Relaxed structures: GeS2

In GeS2, one Ge atom in 8 was replaced by Be, C or Ta. All runs used one cell of 24 atoms, in which the atoms and the lattice relaxed.

Be substituting for Ge in GeS2 (P42/nmc), 1 in 8, relaxed in r2SCAN+D3(BJ) (doubtful):
{"group": "I-4m2", "cell": {"a": 6.847, "c": 22.083}, "sites": [["Be", "2a", 0, 0, 0], ["Ge", "2b", 0, 0, 0.5], ["Ge", "4f", 0, 0.5, 0.0041], ["Ge", "8h", 0.2499, 0.2501, 0.25], ["S", "8i", 0, 0.2388, 0.0611], ["S", "8i", 0, 0.2492, 0.8144], ["S", "8i", 0, 0.251, 0.564], ["S", "8i", 0, 0.2513, 0.3144]]}

Be substituting for Ge in GeS2 (P42/nmc), 1 in 8, relaxed in rVV10:
{"group": "I-4m2", "cell": {"a": 6.969, "c": 21.832}, "sites": [["Be", "2a", 0, 0, 0], ["Ge", "2b", 0, 0, 0.5], ["Ge", "4f", 0, 0.5, 0.0043], ["Ge", "8h", 0.2499, 0.2501, 0.25], ["S", "8i", 0, 0.2369, 0.0625], ["S", "8i", 0, 0.249, 0.8166], ["S", "8i", 0, 0.2509, 0.5661], ["S", "8i", 0, 0.2517, 0.3166]]}

C substituting for Ge in GeS2 (P42/nmc), 1 in 8, relaxed in r2SCAN+D3(BJ):
{"group": "I-4m2", "cell": {"a": 6.831, "c": 22.036}, "sites": [["C", "2a", 0, 0, 0], ["Ge", "2b", 0, 0, 0.5], ["Ge", "4f", 0, 0.5, 0.5036], ["Ge", "8h", 0.2499, 0.2501, 0.25], ["S", "8i", 0, 0.2136, 0.0543], ["S", "8i", 0, 0.2452, 0.5662], ["S", "8i", 0, 0.2489, 0.8143], ["S", "8i", 0, 0.2508, 0.3147]]}

C substituting for Ge in GeS2 (P42/nmc), 1 in 8, relaxed in rVV10:
{"group": "I-4m2", "cell": {"a": 6.958, "c": 21.782}, "sites": [["C", "2a", 0, 0, 0], ["Ge", "2b", 0, 0, 0.5], ["Ge", "4f", 0, 0.5, 0.5038], ["Ge", "8h", 0.2498, 0.2502, 0.25], ["S", "8i", 0, 0.211, 0.0558], ["S", "8i", 0, 0.2451, 0.5684], ["S", "8i", 0, 0.2485, 0.8163], ["S", "8i", 0, 0.2511, 0.3169]]}

Ta substituting for Ge in GeS2 (P42/nmc), 1 in 8, spin-polarized, relaxed in r2SCAN+D3(BJ):
{"group": "I-4m2", "cell": {"a": 7.03, "c": 21.996}, "sites": [["Ge", "2b", 0, 0, 0.5], ["Ge", "4f", 0, 0.5, 0.5003], ["Ge", "8h", 0.25, 0.25, 0.25], ["S", "8i", 0, 0.2484, 0.564], ["S", "8i", 0, 0.2498, 0.3133], ["S", "8i", 0, 0.2503, 0.8134], ["S", "8i", 0, 0.2524, 0.0651], ["Ta", "2a", 0, 0, 0]]}

Ta substituting for Ge in GeS2 (P42/nmc), 1 in 8, spin-polarized, relaxed in rVV10:
{"group": "I-4m2", "cell": {"a": 7.162, "c": 21.772}, "sites": [["Ge", "2b", 0, 0, 0.5], ["Ge", "4f", 0, 0.5, 0.5014], ["Ge", "8h", 0.25, 0.25, 0.25], ["S", "8i", 0, 0.2467, 0.5668], ["S", "8i", 0, 0.2497, 0.3154], ["S", "8i", 0, 0.2504, 0.8155], ["S", "8i", 0, 0.2506, 0.0664], ["Ta", "2a", 0, 0, 0]]}
